Relaxed structures: MoCrSi2

Biaxial strain was applied to MoCrSi2 in the (001) plane. Positive strain is tensile. The atoms and the rest of the lattice relaxed, so that the only stress is the imposed one.

MoCrSi2 (P21), spin-polarized, relaxed in PBEsol (VASP):
{"group": "P2_1", "cell": {"a": 4.701, "b": 4.722, "c": 4.706, "beta": 90.75}, "sites": [["Cr", "2a", 0.1127, 0.3616, 0.8557], ["Mo", "2a", 0.3858, 0.1356, 0.3651], ["Si", "2a", 0.0943, 0.8511, 0.6705], ["Si", "2a", 0.3933, 0.6517, 0.141]]}

MoCrSi2 (P21), -0.8% biaxial strain in the (001) plane, spin-polarized, relaxed in PBEsol (VASP):
{"group": "P2_1", "cell": {"a": 4.664, "b": 4.684, "c": 4.733, "beta": 90.79}, "sites": [["Cr", "2a", 0.1111, 0.8621, 0.8557], ["Mo", "2a", 0.3875, 0.6345, 0.3656], ["Si", "2a", 0.0928, 0.3529, 0.6709], ["Si", "2a", 0.3951, 0.1505, 0.1398]]}

MoCrSi2 (P21), -1.6% biaxial strain in the (001) plane, spin-polarized, relaxed in PBEsol (VASP):
{"group": "P2_1", "cell": {"a": 4.627, "b": 4.646, "c": 4.763, "beta": 90.82}, "sites": [["Cr", "2a", 0.1095, 0.8628, 0.8557], ["Mo", "2a", 0.3893, 0.6332, 0.366], ["Si", "2a", 0.091, 0.355, 0.6714], ["Si", "2a", 0.397, 0.1491, 0.1387]]}

MoCrSi2 (P21), -2.4% biaxial strain in the (001) plane, spin-polarized, relaxed in PBEsol (VASP):
{"group": "P2_1", "cell": {"a": 4.589, "b": 4.608, "c": 4.795, "beta": 90.84}, "sites": [["Cr", "2a", 0.1079, 0.8635, 0.8559], ["Mo", "2a", 0.3912, 0.6318, 0.3663], ["Si", "2a", 0.0893, 0.357, 0.6717], ["Si", "2a", 0.3991, 0.1477, 0.1377]]}

MoCrSi2 (P21), -2.4% biaxial strain in the (001) plane, other dimensions held, spin-polarized, relaxed in PBEsol (VASP):
{"group": "P2_1", "cell": {"a": 4.589, "b": 4.608, "c": 4.705, "beta": 90.74}, "sites": [["Cr", "2a", 0.1092, 0.8619, 0.8546], ["Mo", "2a", 0.3896, 0.6339, 0.3654], ["Si", "2a", 0.0911, 0.355, 0.6716], ["Si", "2a", 0.3961, 0.1492, 0.1385]]}
